Relaxed structures: In3As2Sb

One point defect at a time was put into In3As2Sb: In-on-As antisite; Sb interstitial; Cu interstitial. The perfect cell has 24 atoms. Its lattice was held, and the atoms relaxed.

In3As2Sb (P-3m1), relaxed in PBEsol (our DFT code):
{"group": "P-3m1", "cell": {"a": 4.029, "c": 10.326}, "sites": [["As", "2d", "1/3", "2/3", 0.8394], ["In", "1a", 0, 0, 0], ["In", "2d", "1/3", "2/3", 0.3101], ["Sb", "1b", 0, 0, 0.5]]}

In3As2Sb (P-3m1), relaxed in LDA (CP2K):
{"group": "P-3m1", "cell": {"a": 4.011, "c": 10.226}, "sites": [["As", "2d", "1/3", "2/3", 0.8393], ["In", "1a", 0, 0, 0], ["In", "2d", "1/3", "2/3", 0.3108], ["Sb", "1b", 0, 0, 0.5]]}

A neutral In-on-As antisite in In3As2Sb (P-3m1), 24-atom cell, relaxed in PBEsol (our DFT code):
{"group": "P3m1", "cell": {"a": 8.058, "c": 10.326}, "sites": [["As", "1b", "1/3", "2/3", 0.1628], ["As", "3d", 0.3315, 0.1657, 0.1609], ["As", "3d", 0.5012, 0.0023, 0.841], ["In", "1a", 0, 0, 0.3147], ["In", "1a", 0, 0, 0.8343], ["In", "1b", "1/3", "2/3", 0.6952], ["In", "1c", "2/3", "1/3", 0.0033], ["In", "3d", 0.0008, 0.5004, 0.3105], ["In", "3d", 0.1728, 0.3455, 0.0077], ["In", "3d", 0.3561, 0.1781, 0.6771], ["Sb", "1c", "2/3", "1/3", 0.4881], ["Sb", "3d", 0.1686, 0.3372, 0.5033]]}

A neutral In-on-As antisite in In3As2Sb (P-3m1), 24-atom cell, relaxed in LDA (CP2K):
{"group": "P3m1", "cell": {"a": 8.023, "c": 10.226}, "sites": [["As", "1b", "1/3", "2/3", 0.1649], ["As", "3d", 0.3326, 0.1663, 0.16], ["As", "3d", 0.5005, 0.0009, 0.8401], ["In", "1a", 0, 0, 0.3127], ["In", "1a", 0, 0, 0.838], ["In", "1b", "1/3", "2/3", 0.6917], ["In", "1c", "2/3", "1/3", 0.0013], ["In", "3d", 0.1735, 0.347, 0.0077], ["In", "3d", 0.3527, 0.1764, 0.6781], ["In", "3d", 0.5005, 0.001, 0.3117], ["Sb", "1c", "2/3", "1/3", 0.4913], ["Sb", "3d", 0.1673, 0.3345, 0.5023]]}

A neutral Sb interstitial in In3As2Sb (P-3m1), 24-atom cell, relaxed in PBEsol (our DFT code):
25
Lattice="8.0577 0 0 -4.0288 6.9781 0 0 0 10.3265" pbc="T T T"
As -2.021 5.832 1.405
As -0.039 2.442 1.508
As 4.087 2.429 1.476
As 2.003 5.947 1.603
In 2.033 1.198 2.704
In 4.193 4.661 3.036
In 6.044 1.473 3.12
In -0.189 4.683 3.059
Sb 2.017 5.893 4.71
Sb 2.005 3.043 5.04
Sb 0.474 0.312 5.083
Sb 3.585 0.351 5.105
Sb -2.029 3.633 5.17
In -0.006 2.429 7.145
In 4.008 2.46 7.174
In -2.009 5.924 7.237
In 2.028 5.866 7.486
As 6.035 1.296 8.577
As -0.033 4.701 8.646
As 2.003 1.29 8.729
As 4.079 4.72 8.677
In 4.067 0.08 10.247
In -1.992 3.514 10.224
In -0.059 0.106 10.269
In 2.018 3.64 10.322

A neutral Cu interstitial in In3As2Sb (P-3m1), 24-atom cell, relaxed in PBEsol (our DFT code):
{"group": "P3m1", "cell": {"a": 8.058, "c": 10.326}, "sites": [["As", "1a", 0, 0, 0.1674], ["As", "1c", "2/3", "1/3", 0.8453], ["As", "3d", 0.0045, 0.5023, 0.1542], ["As", "3d", 0.164, 0.328, 0.8383], ["Cu", "1a", 0, 0, 0.4186], ["In", "1a", 0, 0, 0.6874], ["In", "1b", "1/3", "2/3", 0.9931], ["In", "1c", "2/3", "1/3", 0.2944], ["In", "3d", 0.1776, 0.3552, 0.3091], ["In", "3d", 0.3279, 0.1639, 0.0002], ["In", "3d", 0.5015, 0.0029, 0.696], ["Sb", "1b", "1/3", "2/3", 0.5071], ["Sb", "3d", 0.3607, 0.1803, 0.4992]]}

A neutral Cu interstitial in In3As2Sb (P-3m1), 24-atom cell, relaxed in LDA (CP2K):
{"group": "P3m1", "cell": {"a": 8.023, "c": 10.226}, "sites": [["As", "1a", 0, 0, 0.1639], ["As", "1c", "2/3", "1/3", 0.8433], ["As", "3d", 0.0026, 0.5013, 0.1553], ["As", "3d", 0.1648, 0.3296, 0.839], ["Cu", "1a", 0, 0, 0.4162], ["In", "1a", 0, 0, 0.6891], ["In", "1b", "1/3", "2/3", 0.9953], ["In", "1c", "2/3", "1/3", 0.2989], ["In", "3d", 0.1769, 0.3538, 0.3084], ["In", "3d", 0.3298, 0.1649, 0.9994], ["In", "3d", 0.5006, 0.0011, 0.6945], ["Sb", "1b", "1/3", "2/3", 0.5047], ["Sb", "3d", 0.3576, 0.1788, 0.501]]}
